Relaxed structures: VNb4O12

One point defect at a time was put into VNb4O12: O vacancy (site 12 of 12); F interstitial. The perfect cell has 34 atoms. Its lattice was held, and the atoms relaxed.

VNb4O12 (P1), spin-polarized, relaxed in PBEsol:
34
Lattice="5.0777 5.5126 0.0054 5.0448 -5.5407 -0.0021 -0.037 4.8497 -7.6079" pbc="T T T"
Nb 5.012 -0.648 -7.567
Nb 7.505 2.026 -7.599
Nb 5.028 4.878 -7.563
Nb 7.521 7.553 -7.596
O 4.05 3.386 -7.256
O 3.544 6.108 -7.284
O 8.605 6.094 -7.282
O 4.066 8.912 -7.252
O 5.676 -0.425 -5.765
O 5.692 5.101 -5.761
O 2.007 2.392 -5.679
O 7.068 2.378 -5.677
O 4.28 1.488 -4.2
O 4.297 7.015 -4.196
O 3.633 -1.343 -4.064
O 3.649 4.183 -4.061
Nb 5.168 -0.244 -3.993
Nb 5.184 5.283 -3.989
Nb 7.699 2.339 -3.941
Nb 2.638 2.353 -3.943
O 6.325 -1.702 -3.357
O 6.341 3.825 -3.353
O 1.777 0.767 -3.206
O 6.838 0.753 -3.204
V 2.684 -0.825 -2.256
V 7.745 -0.839 -2.254
O 4.25 -0.061 -1.983
O 4.266 5.466 -1.979
O 3.099 2.912 -1.905
O 8.16 2.898 -1.904
O 6.687 -0.861 -0.731
O 1.626 -0.847 -0.732
O 6.04 -3.732 -0.458
O 6.056 1.794 -0.455

VNb4O12 (P1), spin-polarized, relaxed in r2SCAN:
34
Lattice="5.0995 5.5443 0.0119 5.0466 -5.5544 -0.0081 -0.0289 4.8609 -7.6104" pbc="T T T"
Nb 5.014 -0.678 -7.585
Nb 5.04 4.871 -7.575
Nb 2.472 7.569 -7.597
Nb 7.545 7.563 -7.595
O 3.562 6.118 -7.265
O 8.635 6.113 -7.263
O 4.089 3.386 -7.238
O 4.115 8.935 -7.228
O 5.707 -0.422 -5.78
O 5.733 5.127 -5.77
O 2.009 2.405 -5.678
O 7.082 2.4 -5.676
O 4.285 1.501 -4.216
O 4.312 7.05 -4.206
O 3.633 -1.325 -4.08
O 3.659 4.225 -4.07
Nb 5.181 -0.249 -4.024
Nb 2.651 2.359 -3.951
Nb 5.207 5.3 -4.014
Nb 7.724 2.354 -3.949
O 6.333 -1.683 -3.354
O 6.36 3.867 -3.344
O 1.764 0.796 -3.218
O 6.837 0.791 -3.216
V 2.688 -0.813 -2.262
V 7.761 -0.818 -2.26
O 4.252 -0.051 -1.978
O 4.279 5.498 -1.968
O 3.113 2.94 -1.896
O 8.186 2.935 -1.894
O 1.635 -0.862 -0.712
O 6.709 -0.867 -0.71
O 6.054 -3.74 -0.463
O 6.081 1.809 -0.453

A neutral O vacancy (site 12 of 12) in VNb4O12 (P1), 34-atom cell, spin-polarized, relaxed in PBEsol:
33
Lattice="5.0777 5.5126 0.0054 5.0448 -5.5407 -0.0021 -0.037 4.8497 -7.6079" pbc="T T T"
Nb 5.117 -0.53 -7.588
Nb 2.473 2.119 -7.552
Nb 5.096 4.949 -7.461
O 4.106 9.017 -7.46
O 3.579 6.133 -7.345
O 8.668 6.184 -7.31
O 4.097 3.445 -7.207
O 5.665 -0.439 -5.765
O 7.332 2.349 -5.66
O 1.959 2.357 -5.653
O 5.509 5.378 -5.602
O 4.221 1.405 -4.228
O 3.501 4.133 -4.149
Nb 5.157 -0.298 -3.958
O 8.685 4.079 -4.044
Nb 2.58 2.245 -3.902
Nb 7.468 2.462 -3.837
Nb 5.107 5.008 -3.8
O 6.217 -1.838 -3.31
O 6.91 0.711 -3.32
O 5.978 3.455 -3.283
O 1.782 0.568 -3.232
V 7.594 -0.864 -2.318
V 2.88 -0.78 -2.218
O 4.246 5.702 -2.23
O 3.134 2.844 -1.98
O 4.451 -0.015 -1.935
O 8.189 2.91 -1.935
O 1.69 -0.797 -0.713
O 6.71 -0.821 -0.689
O 6.088 -3.642 -0.46
O 6.113 1.834 -0.429
Nb 2.611 2.787 -0.07

A neutral F interstitial in VNb4O12 (P1), 34-atom cell, spin-polarized, relaxed in PBEsol:
35
Lattice="5.0777 5.5126 0.0054 5.0448 -5.5407 -0.0021 -0.037 4.8497 -7.6079" pbc="T T T"
O 4.226 3.285 -7.553
Nb 2.477 2.107 -7.482
Nb 5.06 -0.534 -7.424
O 3.631 6.116 -7.357
O 4.131 8.98 -7.178
O 3.567 0.687 -7.104
F 2.59 3.343 -5.8
O 5.56 4.806 -5.807
O 5.696 -0.297 -5.667
O 7.117 2.391 -5.672
O 6.672 6.909 -5.163
O 4.324 1.562 -4.156
Nb 5.54 5.677 -4.152
O 4.188 7.035 -4.111
O 3.614 -1.35 -4.047
Nb 5.17 -0.304 -3.862
Nb 2.724 2.422 -3.931
Nb 7.604 2.435 -3.919
O 3.693 4.375 -3.868
O 6.288 -1.739 -3.402
O 6.34 3.992 -3.334
O 6.865 0.741 -3.125
O 1.854 0.871 -2.877
V 7.959 -0.669 -2.358
V 2.637 -0.801 -2.153
O 4.268 -0.029 -2.013
O 3.164 3.017 -1.944
O 8.044 2.903 -1.825
O 4.279 5.667 -1.794
O 6.839 -0.802 -0.816
O 1.647 -0.788 -0.628
O 6.12 -3.672 -0.373
O 6.116 1.833 -0.341
Nb 5.182 -0.025 -0.047
Nb 2.631 2.743 -0.011

A neutral F interstitial in VNb4O12 (P1), 34-atom cell, spin-polarized, relaxed in r2SCAN:
35
Lattice="5.0995 5.5443 0.0119 5.0466 -5.5544 -0.0081 -0.0289 4.8609 -7.6104" pbc="T T T"
O 4.261 3.305 -7.554
Nb 2.489 2.095 -7.512
Nb 5.076 -0.564 -7.424
O 3.642 6.135 -7.34
O 3.583 0.68 -7.116
O 4.173 9.015 -7.15
F 2.605 3.33 -5.812
O 5.584 4.829 -5.801
O 5.731 -0.293 -5.675
O 7.123 2.41 -5.666
O 6.696 6.939 -5.161
O 4.327 1.578 -4.174
Nb 5.566 5.715 -4.157
O 3.609 -1.333 -4.064
O 4.204 7.077 -4.117
Nb 5.183 -0.326 -3.877
Nb 2.738 2.422 -3.941
Nb 7.617 2.443 -3.918
O 3.678 4.409 -3.868
O 6.28 -1.748 -3.395
O 6.362 4.031 -3.33
O 6.877 0.755 -3.128
O 1.843 0.899 -2.877
V 7.986 -0.665 -2.355
V 2.652 -0.778 -2.165
O 4.281 -0.011 -2.021
O 3.191 3.046 -1.935
O 8.075 2.937 -1.829
O 4.298 5.686 -1.793
O 6.859 -0.79 -0.809
O 1.652 -0.799 -0.615
O 6.135 -3.671 -0.382
O 6.136 1.858 -0.336
Nb 5.191 -0.022 -0.041
Nb 2.628 2.745 -0.002
